Orthorhombic Hf2ZrFe6Al3 from first principles

This crystal was built from HfFe2Al (Fm-3m) by replacing 33.3% of the Hf by Zr in an ordered pattern.

How was it computed?
PBEsol: plane-wave DFT (our DFT code), gave the structure
MACE-MPA-0: machine-learned potential, relaxed for itself
r2SCAN: meta-GGA DFT (our DFT code), relaxed for itself

Computing times, on virtual CPUs of a shared AMD EPYC server
Method | k-points | One run
PBEsol (our DFT code) | 7×7×7 | 1.8 min on 2 CPUs
OFR2 (VASP) | 7×7×7 | not given
r2SCAN (our DFT code) | 7×7×7 | 2.4 min on 2 CPUs
MACE-MPA-0 | n/a | under 1 s on 1 CPU
PBEsol+DMFT (w2dynamics) | 8×8×8 | not given
One run is the wall time to compute the 12-atom cell from scratch, at fixed geometry with those k-points, plus any analysis of its bands, orbitals and charges, which differs between methods. DMFT's k-points and times are for primitive cells, which can have fewer atoms, and one run covers its bands and all the iterations of its loop.

Bulk Hf2ZrFe6Al3 was computed with parallel spins. At its relaxed geometry under PBEsol, one antiparallel start ends within 15 meV per magnetic atom, so the true order is left open.

What does the calculation predict?
Formation energy (eV/atom): PBEsol gives −0.383, MACE-MPA-0 gives −0.318
Spin moment per atom (μB): PBEsol gives 0.22, r2SCAN gives 0.99
Volume per atom (Å³): PBEsol gives 13.24, MACE-MPA-0 gives 13.82
Bulk modulus (GPa): PBEsol gives 184, MACE-MPA-0 gives 152

It has no band gap in PBEsol, and the states at the Fermi level are mainly Fe d. The hybrid HSE06 in our DFT code has no result, as its electronic state failed the program's own checks. The hybrid HSEsol in our DFT code has no result, as its electronic state failed the program's own checks. Dynamical mean-field theory (PBEsol+DMFT in w2dynamics; U = 6.6 eV and J = 0.82 eV on Fe d) describes the paramagnet at 600 K. Such results depend on U and J. The paramagnet is a Fermi liquid. It has a mass enhancement of 1.6 and no large unscreened d moment.

What is known of its stability?
At 0 K, PBEsol finds no imaginary vibration at the zone centre.

Where are the atoms?
data_Hf2ZrFe6Al3
_symmetry_space_group_name_H-M 'Immm'
_symmetry_Int_Tables_number 71
_cell_length_a 4.215
_cell_length_b 5.961
_cell_length_c 12.643
_cell_angle_alpha 90
_cell_angle_beta 90
_cell_angle_gamma 90
loop_
_atom_site_label
_atom_site_fract_x
_atom_site_fract_y
_atom_site_fract_z
Al1 0.5 0 0.1675
Al2 0 0.5 0
Fe1 0 0.2501 0.1669
Fe2 0 0.2498 0.5
Zr1 0 0 0
Hf1 0 0 0.3334